Relaxed structures: Ba3Ti2PbO9

Hydrostatic pressure was applied to Ba3Ti2PbO9. The atoms and the lattice relaxed at each pressure.

Ba3Ti2PbO9 (Amm2), at 4 GPa, relaxed in PBE (VASP):
{"group": "Amm2", "cell": {"a": 4.11, "b": 17.316, "c": 5.767}, "sites": [["Ba", "2a", 0, 0, 0.3293], ["Ba", "4d", 0, 0.1708, 0.8291], ["O", "2a", 0, 0, 0.8298], ["O", "4d", 0, 0.1712, 0.3293], ["O", "4e", 0.5, 0.0892, 0.0944], ["O", "4e", 0.5, 0.0892, 0.5644], ["O", "4e", 0.5, 0.25, 0.0795], ["Pb", "2b", 0.5, 0, 0.8292], ["Ti", "4e", 0.5, 0.1697, 0.329]]}

Ba3Ti2PbO9 (Amm2), at 8 GPa, relaxed in PBE (VASP):
{"group": "Amm2", "cell": {"a": 4.077, "b": 17.181, "c": 5.722}, "sites": [["Ba", "2a", 0, 0, 0.3293], ["Ba", "4d", 0, 0.1704, 0.8293], ["O", "2a", 0, 0, 0.8294], ["O", "4d", 0, 0.1711, 0.3293], ["O", "4e", 0.5, 0.0891, 0.094], ["O", "4e", 0.5, 0.0891, 0.5647], ["O", "4e", 0.5, 0.25, 0.0794], ["Pb", "2b", 0.5, 0, 0.8293], ["Ti", "4e", 0.5, 0.1698, 0.3292]]}

Ba3Ti2PbO9 (started in Amm2), at 16 GPa, relaxed in PBE (VASP):
{"group": "Cmmm", "cell": {"a": 5.645, "b": 16.949, "c": 4.019}, "sites": [["Ba", "2a", 0, 0, 0], ["Ba", "4i", 0, 0.3301, 0], ["O", "2b", 0, 0.5, 0], ["O", "4f", 0.25, 0.25, 0.5], ["O", "4i", 0, 0.1709, 0], ["O", "8q", 0.2357, 0.089, 0.5], ["Pb", "2c", 0, 0.5, 0.5], ["Ti", "4j", 0, 0.1699, 0.5]]}
